Relaxed structures: Pt2Ni3

Films of Pt2Ni3 with (001) faces were cut to different thicknesses. Each has the bulk's composition, and bare surfaces. Indices refer to the conventional cell of the ordered crystal (C2/m). On the cubic axes of the simpler crystal in which Ni and Pt aren't told apart, (001) is of the type {210}. The in-plane lattice was held at the bulk's, and all atoms relaxed.

Pt2Ni3 (C2/m), spin-polarized, relaxed in PBEsol (VASP):
{"group": "C2/m", "cell": {"a": 8.12, "b": 3.686, "c": 5.758, "beta": 134.02}, "sites": [["Ni", "2c", 0, 0, 0.5], ["Ni", "4i", 0.1981, 0, 0.0942], ["Pt", "4i", 0.0926, 0.5, 0.2989]]}

The (001) surface of Pt2Ni3 (C2/m), 4.1 Å film, spin-polarized, relaxed in PBEsol (VASP):
5
Lattice="3.6856 0 0 -1.8428 4.06 0 0 0 16.3601" pbc="T T F"
Ni 1.843 2.796 6.732
Pt 1.843 0.384 7.279
Ni 0 2.001 8.18
Pt 1.843 3.618 9.081
Ni 1.843 1.207 9.628

The (001) surface of Pt2Ni3 (C2/m), 8.3 Å film, spin-polarized, relaxed in PBEsol (VASP):
10
Lattice="3.6856 0 0 -1.8428 4.06 0 0 0 20.5003" pbc="T T F"
Ni 1.843 2.778 6.689
Pt 1.843 0.375 7.294
Ni 0 1.959 8.142
Pt 1.843 3.567 9.021
Ni 1.843 1.179 9.863
Ni 0 2.766 10.637
Pt 0 0.378 11.479
Ni 1.843 1.987 12.358
Pt 0 3.571 13.206
Ni 0 1.167 13.811

The (001) surface of Pt2Ni3 (C2/m), 12.4 Å film, spin-polarized, relaxed in PBEsol (VASP):
15
Lattice="3.6856 0 0 -1.8428 4.06 0 0 0 24.6406" pbc="T T F"
Ni 1.843 2.788 6.7
Pt 1.843 0.381 7.296
Ni 0 1.962 8.125
Pt 1.843 3.572 9.023
Ni 1.843 1.185 9.856
Ni 0 2.773 10.626
Pt 0 0.384 11.487
Ni 1.843 1.944 12.32
Pt 0 3.503 13.154
Ni 0 1.115 14.015
Ni 1.843 2.703 14.784
Pt 1.843 0.316 15.617
Ni 0 1.926 16.515
Pt 1.843 3.507 17.344
Ni 1.843 1.1 17.941
